Relaxed structures: Mo2SSe2Te

Sheets with different numbers of (100) layers were taken from layered Mo2SSe2Te, stacked as in the bulk. Indices refer to the conventional cell of the ordered crystal (Cm). Each sheet stands free in vacuum, and its atoms and in-plane lattice relaxed.

Mo2SSe2Te (Cm), relaxed in HSE06+D3 (VASP):
{"group": "Cm", "cell": {"a": 27.311, "b": 3.285, "c": 5.673, "beta": 100.94}, "sites": [["Mo", "2a", 0.1208, 0, 0.4351], ["Mo", "2a", 0.121, 0.5, 0.9494], ["Mo", "2a", 0.3812, 0, 0.0525], ["Mo", "2a", 0.3814, 0.5, 0.5671], ["S", "2a", 0.1764, 0.5, 0.3269], ["S", "2a", 0.4372, 0, 0.7767], ["Se", "2a", 0.0581, 0.5, 0.2191], ["Se", "2a", 0.0608, 0, 0.7204], ["Se", "2a", 0.3188, 0, 0.6678], ["Se", "2a", 0.4417, 0.5, 0.2823], ["Te", "2a", 0.1909, 0, 0.8379], ["Te", "2a", 0.3116, 0.5, 0.1648]]}

Mo2SSe2Te (Cm), relaxed in rVV10 (our DFT code):
{"group": "Cm", "cell": {"a": 27.41, "b": 3.38, "c": 5.834, "beta": 100.97}, "sites": [["Mo", "2a", 0.118, 0, 0.4283], ["Mo", "2a", 0.1182, 0.5, 0.9449], ["Mo", "2a", 0.3794, 0, 0.0532], ["Mo", "2a", 0.3796, 0.5, 0.5691], ["S", "2a", 0.0614, 0.5, 0.2201], ["S", "2a", 0.3233, 0, 0.6771], ["Se", "2a", 0.0569, 0, 0.7146], ["Se", "2a", 0.1817, 0.5, 0.3288], ["Se", "2a", 0.4405, 0.5, 0.2828], ["Se", "2a", 0.4435, 0, 0.7842], ["Te", "2a", 0.1889, 0, 0.8307], ["Te", "2a", 0.3084, 0.5, 0.1662]]}

A sheet of Mo2SSe2Te (Cm), 1 layer, relaxed in HSE06+D3 (VASP):
6
Lattice="5.6811 0 0 0 3.2883 0 0 0 16.5546" pbc="T T F"
Se 3.768 0 6.524
S 0.942 1.644 6.658
Mo 4.761 1.644 8.148
Mo 1.842 0 8.157
Se 0.936 1.644 9.827
Te 3.773 0 10.02

A sheet of Mo2SSe2Te (Cm), 1 layer, relaxed in rVV10 (our DFT code):
6
Lattice="5.8341 0 0 0 3.3768 0 0 0 16.5546" pbc="T T F"
Se 3.869 0 6.491
S 0.968 1.688 6.631
Mo 4.893 1.688 8.144
Mo 1.888 0 8.154
Se 0.961 1.688 9.861
Te 3.874 0 10.052

A sheet of Mo2SSe2Te (Cm), 1 layer, relaxed in r2SCAN+D3(BJ) (our DFT code):
6
Lattice="5.7524 0 0 0 3.3278 0 0 0 16.5546" pbc="T T F"
Se 3.815 0 6.524
S 0.954 1.664 6.652
Mo 4.824 1.664 8.147
Mo 1.863 0 8.157
Se 0.948 1.664 9.83
Te 3.819 0 10.023

A sheet of Mo2SSe2Te (Cm), 2 layers, relaxed in HSE06+D3 (VASP):
12
Lattice="5.6715 0 0 0 3.2857 0 0 0 23.4061" pbc="T T F"
Se 3.78 0 6.526
S 0.954 1.643 6.656
Mo 1.854 0 8.153
Mo 4.77 1.643 8.153
Se 0.957 1.643 9.829
Te 3.775 0 10.022
Te 5.032 1.643 13.303
S 2.185 0 13.696
Mo 4.038 0 15.182
Mo 1.283 1.643 15.186
Se 5.028 1.643 16.796
Se 2.181 0 16.87

A sheet of Mo2SSe2Te (Cm), 2 layers, relaxed in rVV10 (our DFT code):
12
Lattice="5.8291 0 0 0 3.3775 0 0 0 23.4061" pbc="T T F"
Se 3.876 0 6.485
S 0.971 1.689 6.619
Mo 1.891 0 8.139
Mo 4.897 1.689 8.142
Se 0.976 1.689 9.854
Te 3.866 0 10.046
Te 5.184 1.689 13.275
S 2.255 0 13.68
Mo 4.155 0 15.192
Mo 1.333 1.689 15.194
Se 5.178 1.689 16.831
Se 2.249 0 16.917

A sheet of Mo2SSe2Te (Cm), 2 layers, relaxed in r2SCAN+D3(BJ) (our DFT code):
12
Lattice="5.7437 0 0 0 3.3253 0 0 0 23.4061" pbc="T T F"
Se 3.828 0 6.544
S 0.966 1.663 6.668
Mo 1.874 0 8.169
Mo 4.834 1.663 8.171
Se 0.97 1.663 9.85
Te 3.82 0 10.041
Te 5.098 1.663 13.284
S 2.213 0 13.675
Mo 4.086 0 15.166
Mo 1.303 1.663 15.169
Se 5.093 1.663 16.777
Se 2.208 0 16.859

A sheet of Mo2SSe2Te (Cm), 3 layers, relaxed in HSE06+D3 (VASP):
18
Lattice="5.674 0 0 0 3.2864 0 0 0 30.0107" pbc="T T F"
Se 3.79 0 6.53
S 0.963 1.643 6.659
Mo 1.863 0 8.156
Mo 4.78 1.643 8.157
Se 0.966 1.643 9.831
Te 3.785 0 10.024
Te 5.035 1.643 13.29
S 2.185 0 13.682
Mo 4.04 0 15.166
Mo 1.283 1.643 15.172
Se 5.027 1.643 16.779
Se 2.184 0 16.851
Se 1.219 1.643 19.997
S 4.071 0 20.124
Mo 2.212 0 21.617
Mo 4.969 1.643 21.625
Se 4.066 0 23.296
Te 1.224 1.643 23.488

A sheet of Mo2SSe2Te (Cm), 3 layers, relaxed in rVV10 (our DFT code):
18
Lattice="5.8333 0 0 0 3.3787 0 0 0 30.0107" pbc="T T F"
Se 3.878 0 6.483
S 0.971 1.689 6.617
Mo 1.892 0 8.136
Mo 4.901 1.689 8.139
Se 0.976 1.689 9.851
Te 3.868 0 10.042
Te 5.195 1.689 13.268
S 2.263 0 13.673
Mo 4.166 0 15.182
Mo 1.34 1.689 15.187
Se 5.186 1.689 16.826
Se 2.262 0 16.907
Se 1.255 1.689 19.962
S 4.188 0 20.092
Mo 2.281 0 21.612
Mo 5.106 1.689 21.62
Se 4.182 0 23.327
Te 1.259 1.689 23.519

A sheet of Mo2SSe2Te (Cm), 3 layers, relaxed in r2SCAN+D3(BJ) (our DFT code):
18
Lattice="5.7452 0 0 0 3.3253 0 0 0 30.0107" pbc="T T F"
Se 3.826 0 6.567
S 0.963 1.663 6.69
Mo 1.872 0 8.191
Mo 4.833 1.663 8.193
Se 0.967 1.663 9.872
Te 3.818 0 10.063
Te 5.104 1.663 13.302
S 2.217 0 13.693
Mo 4.092 0 15.182
Mo 1.307 1.663 15.187
Se 5.096 1.663 16.795
Se 2.216 0 16.873
Se 1.241 1.663 19.946
S 4.129 0 20.065
Mo 2.249 0 21.565
Mo 5.035 1.663 21.573
Se 4.123 0 23.247
Te 1.245 1.663 23.44

A sheet of Mo2SSe2Te (Cm), 4 layers, relaxed in HSE06+D3 (VASP):
24
Lattice="5.6703 0 0 0 3.2851 0 0 0 36.8622" pbc="T T F"
Se 3.789 0 6.563
S 0.963 1.643 6.692
Mo 1.862 0 8.19
Mo 4.778 1.643 8.191
Se 0.966 1.643 9.866
Te 3.783 0 10.059
Te 5.036 1.643 13.309
S 2.188 0 13.702
Mo 4.042 0 15.186
Mo 1.286 1.643 15.192
Se 5.029 1.643 16.801
Se 2.187 0 16.872
Se 1.242 1.643 19.982
S 4.086 0 20.105
Mo 2.232 0 21.605
Mo 4.984 1.643 21.604
Se 4.09 0 23.28
Te 1.236 1.643 23.472
Te 2.488 0 26.722
S 5.311 1.643 27.115
Mo 4.409 0 28.605
Mo 1.494 1.643 28.602
Se 2.483 0 30.215
Se 5.307 1.643 30.289

A sheet of Mo2SSe2Te (Cm), 4 layers, relaxed in rVV10 (our DFT code):
24
Lattice="5.8312 0 0 0 3.3786 0 0 0 36.8622" pbc="T T F"
Se 3.881 0 6.479
S 0.975 1.689 6.613
Mo 1.896 0 8.132
Mo 4.903 1.689 8.135
Se 0.98 1.689 9.847
Te 3.872 0 10.039
Te 5.198 1.689 13.264
S 2.268 0 13.67
Mo 4.169 0 15.179
Mo 1.344 1.689 15.184
Se 5.189 1.689 16.823
Se 2.266 0 16.904
Se 1.259 1.689 19.957
S 4.184 0 20.081
Mo 2.282 0 21.61
Mo 5.103 1.689 21.605
Se 4.189 0 23.32
Te 1.248 1.689 23.512
Te 2.576 0 26.738
S 5.478 1.689 27.142
Mo 4.555 0 28.656
Mo 1.547 1.689 28.654
Se 2.571 0 30.293
Se 5.472 1.689 30.379

A sheet of Mo2SSe2Te (Cm), 4 layers, relaxed in r2SCAN+D3(BJ) (our DFT code):
24
Lattice="5.7419 0 0 0 3.3244 0 0 0 36.8622" pbc="T T F"
Se 3.826 0 6.56
S 0.965 1.662 6.684
Mo 1.873 0 8.186
Mo 4.832 1.662 8.187
Se 0.969 1.662 9.867
Te 3.819 0 10.058
Te 5.106 1.662 13.315
S 2.221 0 13.706
Mo 4.095 0 15.196
Mo 1.311 1.662 15.201
Se 5.099 1.662 16.809
Se 2.22 0 16.887
Se 1.251 1.662 19.975
S 4.132 0 20.09
Mo 2.258 0 21.597
Mo 5.038 1.662 21.595
Se 4.136 0 23.275
Te 1.243 1.662 23.466
Te 2.531 0 26.723
S 5.388 1.662 27.114
Mo 4.478 0 28.609
Mo 1.519 1.662 28.606
Se 2.526 0 30.216
Se 5.384 1.662 30.298
